Relaxed structures: HfSn3S8

Hydrostatic pressure was applied to HfSn3S8. The atoms and the lattice relaxed at each pressure.

HfSn3S8 (P-4m2), unstable to distortion according to a learned potential, relaxed in r2SCAN+D3(BJ):
{"group": "P-4m2", "cell": {"a": 4.23, "c": 15.054}, "sites": [["Hf", "1a", 0, 0, 0], ["S", "2g", 0, 0.5, 0.1488], ["S", "2g", 0, 0.5, 0.4139], ["S", "2g", 0, 0.5, 0.6785], ["S", "2g", 0, 0.5, 0.9215], ["Sn", "1d", 0, 0, 0.5], ["Sn", "2f", 0.5, 0.5, 0.235]]}

HfSn3S8 (P-4m2), unstable to distortion according to a learned potential, relaxed in PBE+D3(BJ):
{"group": "P-4m2", "cell": {"a": 4.268, "c": 14.55}, "sites": [["Hf", "1a", 0, 0, 0], ["S", "2g", 0, 0.5, 0.1453], ["S", "2g", 0, 0.5, 0.4102], ["S", "2g", 0, 0.5, 0.6733], ["S", "2g", 0, 0.5, 0.9183], ["Sn", "1d", 0, 0, 0.5], ["Sn", "2f", 0.5, 0.5, 0.2366]]}

HfSn3S8 (P-4m2), at 1.5 GPa, relaxed in r2SCAN+D3(BJ):
{"group": "P-4m2", "cell": {"a": 4.234, "c": 14.559}, "sites": [["Hf", "1a", 0, 0, 0], ["S", "2g", 0, 0.5, 0.149], ["S", "2g", 0, 0.5, 0.4123], ["S", "2g", 0, 0.5, 0.6743], ["S", "2g", 0, 0.5, 0.9191], ["Sn", "1d", 0, 0, 0.5], ["Sn", "2f", 0.5, 0.5, 0.2374]]}

HfSn3S8 (P-4m2), at 1.5 GPa, relaxed in PBE+D3(BJ):
{"group": "P-4m2", "cell": {"a": 4.258, "c": 14.25}, "sites": [["Hf", "1a", 0, 0, 0], ["S", "2g", 0, 0.5, 0.1454], ["S", "2g", 0, 0.5, 0.4091], ["S", "2g", 0, 0.5, 0.6706], ["S", "2g", 0, 0.5, 0.9166], ["Sn", "1d", 0, 0, 0.5], ["Sn", "2f", 0.5, 0.5, 0.2382]]}

HfSn3S8 (P-4m2), at 3 GPa, relaxed in r2SCAN+D3(BJ):
{"group": "P-4m2", "cell": {"a": 4.228, "c": 14.262}, "sites": [["Hf", "1a", 0, 0, 0], ["S", "2g", 0, 0.5, 0.149], ["S", "2g", 0, 0.5, 0.4113], ["S", "2g", 0, 0.5, 0.6718], ["S", "2g", 0, 0.5, 0.9175], ["Sn", "1d", 0, 0, 0.5], ["Sn", "2f", 0.5, 0.5, 0.2388]]}

HfSn3S8 (P-4m2), at 3 GPa, relaxed in PBE+D3(BJ):
{"group": "P-4m2", "cell": {"a": 4.245, "c": 14.028}, "sites": [["Hf", "1a", 0, 0, 0], ["S", "2g", 0, 0.5, 0.1454], ["S", "2g", 0, 0.5, 0.4082], ["S", "2g", 0, 0.5, 0.6686], ["S", "2g", 0, 0.5, 0.9152], ["Sn", "1d", 0, 0, 0.5], ["Sn", "2f", 0.5, 0.5, 0.2393]]}

HfSn3S8 (P-4m2), at 4.5 GPa, relaxed in r2SCAN+D3(BJ):
{"group": "P-4m2", "cell": {"a": 4.219, "c": 14.042}, "sites": [["Hf", "1a", 0, 0, 0], ["S", "2g", 0, 0.5, 0.1489], ["S", "2g", 0, 0.5, 0.4104], ["S", "2g", 0, 0.5, 0.67], ["S", "2g", 0, 0.5, 0.9162], ["Sn", "1d", 0, 0, 0.5], ["Sn", "2f", 0.5, 0.5, 0.2397]]}

HfSn3S8 (P-4m2), at 4.5 GPa, relaxed in PBE+D3(BJ):
{"group": "P-4m2", "cell": {"a": 4.232, "c": 13.851}, "sites": [["Hf", "1a", 0, 0, 0], ["S", "2g", 0, 0.5, 0.1453], ["S", "2g", 0, 0.5, 0.4075], ["S", "2g", 0, 0.5, 0.6671], ["S", "2g", 0, 0.5, 0.914], ["Sn", "1d", 0, 0, 0.5], ["Sn", "2f", 0.5, 0.5, 0.2401]]}

HfSn3S8 (P-4m2), at 6 GPa, relaxed in r2SCAN+D3(BJ):
{"group": "P-4m2", "cell": {"a": 4.208, "c": 13.864}, "sites": [["Hf", "1a", 0, 0, 0], ["S", "2g", 0, 0.5, 0.1488], ["S", "2g", 0, 0.5, 0.4097], ["S", "2g", 0, 0.5, 0.6686], ["S", "2g", 0, 0.5, 0.9151], ["Sn", "1d", 0, 0, 0.5], ["Sn", "2f", 0.5, 0.5, 0.2404]]}

HfSn3S8 (P-4m2), at 6 GPa, relaxed in PBE+D3(BJ):
{"group": "P-4m2", "cell": {"a": 4.219, "c": 13.693}, "sites": [["Hf", "1a", 0, 0, 0], ["S", "2g", 0, 0.5, 0.1451], ["S", "2g", 0, 0.5, 0.4068], ["S", "2g", 0, 0.5, 0.6658], ["S", "2g", 0, 0.5, 0.913], ["Sn", "1d", 0, 0, 0.5], ["Sn", "2f", 0.5, 0.5, 0.2407]]}
